Computed properties of V4CuRe3As4 (I4mm)

V4CuRe3As4 was built from VMnAs (P4/nmm) by replacing Mn by Cu, then replacing 75% of the Cu by Re in an ordered pattern.

r2SCAN: meta-GGA DFT, gave the structure
HSEsol: hybrid DFT, relaxed for itself
PBEsol: plane-wave DFT, relaxed for itself
PET-MAD-S 1.6: machine-learned potential, relaxed for itself

Computing times, on virtual CPUs of a shared AMD EPYC server
Method | k-points | One run
r2SCAN | 6×6×6 | 1.8 min on 1 CPU
PBEsol | 6×6×6 | 55 s on 1 CPU
HSEsol | 6×6×6 | 1.8 min on 8 CPUs
PET-MAD-S 1.6 | n/a | under 1 s on 1 CPU
PBEsol+DMFT (w2dynamics) | 8×8×8 | not given
One run is the wall time to compute the 12-atom cell from scratch, at fixed geometry with those k-points, plus any analysis of its bands, orbitals and charges, which differs between methods. DMFT's k-points and times are for primitive cells, which can have fewer atoms, and one run covers its bands and all the iterations of its loop.

HSEsol tends to make a metal's bands too wide and its moments too large, so a GGA is often nearer to measurement. HSEsol is HSE06's screened hybrid on PBEsol in place of PBE. The density of states is a broadened average over interpolated bands, and can be 20% or more from the value at the Fermi level itself.

data_V4CuRe3As4
_symmetry_space_group_name_H-M 'I4mm'
_symmetry_Int_Tables_number 107
_cell_length_a 5.236
_cell_length_b 5.236
_cell_length_c 12.573
_cell_angle_alpha 90
_cell_angle_beta 90
_cell_angle_gamma 90
loop_
_atom_site_label
_atom_site_fract_x
_atom_site_fract_y
_atom_site_fract_z
V1 0.2482 0.2482 0.2496
Cu1 0 0 0.9027
Re1 0 0 0.4147
Re2 0 0.5 0.0945
As1 0 0 0.101
As2 0 0 0.6101
As3 0 0.5 0.392

Method | Formation energy (eV/atom) | Volume per atom (Å³) | Density of states within 0.4 eV of E_F (states/eV per atom)
r2SCAN | −0.096 | 14.36 | 0.54
HSEsol | n/a | 13.78 | 0.33
PBEsol | −0.070 | 14.11 | 0.62
PET-MAD-S 1.6 | −0.078 | 14.54 | n/a

It has no band gap in r2SCAN, and the states at the Fermi level are mainly V d and Re d. It has none in HSEsol either. Dynamical mean-field theory (PBEsol+DMFT in w2dynamics; U = 4.9 eV and J = 0.64 eV on V d; a static U of 2 eV on As p) describes the paramagnet at 600 K. Such results depend on U and J, and some true Mott insulators stay metals. The paramagnet is a Fermi liquid. It has a mass enhancement of 1.2 and no large unscreened d moment.

At 0 K, PBEsol finds it unstable, with imaginary vibration at the zone centre (down to 28i cm⁻¹).